Relaxed structures: Sc3AlGa2N6

One point defect at a time was put into Sc3AlGa2N6: Sc vacancy (site 2 of 2); Ga vacancy. The perfect cell has 36 atoms. Its lattice was held, and the atoms relaxed.

A neutral Sc vacancy (site 2 of 2) in Sc3AlGa2N6 (C2/m), 36-atom cell, relaxed in PBE (VASP):
{"group": "C2/m", "cell": {"a": 10.099, "b": 9.341, "c": 8.747, "beta": 114.4}, "sites": [["Al", "2a", 0, 0, 0], ["Al", "4i", 0.1715, 0.5, 0.3389], ["Ga", "4g", 0, 0.3311, 0], ["Ga", "8j", 0.1618, 0.1594, 0.3407], ["N", "4i", 0.0072, 0, 0.2301], ["N", "4i", 0.1622, 0.5, 0.0915], ["N", "4i", 0.1683, 0.5, 0.5756], ["N", "8j", 0.0034, 0.3361, 0.2513], ["N", "8j", 0.1612, 0.1645, 0.0789], ["N", "8j", 0.1834, 0.1685, 0.5872], ["Sc", "4h", 0, 0.3256, 0.5], ["Sc", "4i", 0.168, 0.5, 0.8322], ["Sc", "8j", 0.1652, 0.1641, 0.8265]]}

A neutral Ga vacancy in Sc3AlGa2N6 (C2/m), 36-atom cell, relaxed in PBE (VASP):
35
Lattice="-3.1126 3.5963 4.9689 -1.5582 4.4937 -4.9689 -6.232 -3.598 -4.972" pbc="T T T"
N -6.267 1.81 -8.666
N -6.377 -1.779 -6.225
N -7.784 0.934 -6.246
N -9.309 3.454 -6.215
Sc -3.116 1.796 -4.97
Sc -6.256 1.774 -4.907
Sc -7.793 -0.858 -4.846
Sc -9.297 1.784 -4.839
N -6.129 -0.103 -3.728
N -3.09 0.023 -3.661
N -4.708 2.721 -3.678
N -7.734 2.831 -3.718
N -6.239 5.349 -3.682
N -1.568 2.658 -3.646
N -3.068 5.402 -3.639
Al -6.232 -1.798 -2.487
Ga -4.738 0.876 -2.533
Ga -9.316 3.544 -2.487
Al -6.255 3.588 -2.527
Al -1.54 0.917 -2.444
Ga -3.098 3.609 -2.445
N -4.704 -0.936 -1.332
N -3.073 1.784 -1.289
N -6.138 1.902 -1.309
N -7.749 4.482 -1.325
N -4.706 4.483 -1.31
Sc -9.313 0.009 -0.067
Sc -6.266 0.024 -0.128
Sc -7.801 2.648 -0.135
Sc -3.119 0.006 -0.001
Sc -4.67 2.693 -0.001
N -3.25 3.569 1.307
Ga -6.249 1.79 2.443
Ga -3.062 1.843 2.531
N -4.675 2.74 3.676
